Relaxed structures: Sr3BPO3

The amount of S in Sr3BPO3 was varied, by putting it in place of one P atom in cells of 64 and 32 atoms. In each cell the atoms and the lattice relaxed.

Sr3BPO3 (P63/mmc), relaxed in r2SCAN+D3(BJ)-ATM:
{"group": "P6_3/mmc", "cell": {"a": 5.248, "c": 12.662}, "sites": [["B", "2d", "1/3", "2/3", 0.75], ["O", "6h", 0.0304, 0.5152, 0.75], ["P", "2a", 0, 0, 0], ["Sr", "2b", 0, 0, 0.25], ["Sr", "4f", "1/3", "2/3", 0.1002]]}

S substituting for P in Sr3BPO3 (P63/mmc), 12.5% S, spin-polarized, relaxed in r2SCAN:
{"group": "P-3m1", "cell": {"a": 10.53, "c": 12.728}, "sites": [["B", "2d", "1/3", "2/3", 0.2491], ["B", "6i", 0.1663, 0.3327, 0.7487], ["O", "6i", 0.2418, 0.4837, 0.7511], ["O", "6i", 0.2578, 0.5156, 0.2489], ["O", "12j", 0.0151, 0.2566, 0.7475], ["P", "1a", 0, 0, 0], ["P", "3e", 0, 0.5, 0], ["P", "3f", 0, 0.5, 0.5], ["S", "1b", 0, 0, 0.5], ["Sr", "2c", 0, 0, 0.249], ["Sr", "2d", "1/3", "2/3", 0.602], ["Sr", "2d", "1/3", "2/3", 0.9008], ["Sr", "6i", 0.0014, 0.5007, 0.7513], ["Sr", "6i", 0.1666, 0.3332, 0.1005], ["Sr", "6i", 0.1705, 0.3409, 0.3987]]}

S substituting for P in Sr3BPO3 (P63/mmc), 12.5% S, spin-polarized, relaxed in PBEsol:
{"group": "P-3m1", "cell": {"a": 10.472, "c": 12.558}, "sites": [["B", "2d", "1/3", "2/3", 0.2486], ["B", "6i", 0.1664, 0.3327, 0.7488], ["O", "6i", 0.2425, 0.485, 0.7514], ["O", "6i", 0.2572, 0.5144, 0.2483], ["O", "12j", 0.0139, 0.256, 0.7475], ["P", "1a", 0, 0, 0], ["P", "3e", 0, 0.5, 0], ["P", "3f", 0, 0.5, 0.5], ["S", "1b", 0, 0, 0.5], ["Sr", "2c", 0, 0, 0.2497], ["Sr", "2d", "1/3", "2/3", 0.6016], ["Sr", "2d", "1/3", "2/3", 0.9016], ["Sr", "6i", 0.0014, 0.5007, 0.7515], ["Sr", "6i", 0.1664, 0.3328, 0.0998], ["Sr", "6i", 0.1708, 0.3415, 0.3993]]}

S substituting for P in Sr3BPO3 (P63/mmc), 12.5% S, spin-polarized, relaxed in r2SCAN+D3(BJ)-ATM:
{"group": "P-3m1", "cell": {"a": 10.5, "c": 12.645}, "sites": [["B", "2d", "1/3", "2/3", 0.2491], ["B", "6i", 0.1664, 0.3327, 0.7486], ["O", "6i", 0.242, 0.484, 0.7511], ["O", "6i", 0.2577, 0.5153, 0.2489], ["O", "12j", 0.0148, 0.2564, 0.7474], ["P", "1a", 0, 0, 0], ["P", "3e", 0, 0.5, 0], ["P", "3f", 0, 0.5, 0.5], ["S", "1b", 0, 0, 0.5], ["Sr", "2c", 0, 0, 0.2494], ["Sr", "2d", "1/3", "2/3", 0.6013], ["Sr", "2d", "1/3", "2/3", 0.9014], ["Sr", "6i", 0.0013, 0.5007, 0.7512], ["Sr", "6i", 0.1665, 0.3331, 0.1], ["Sr", "6i", 0.1705, 0.3409, 0.3996]]}
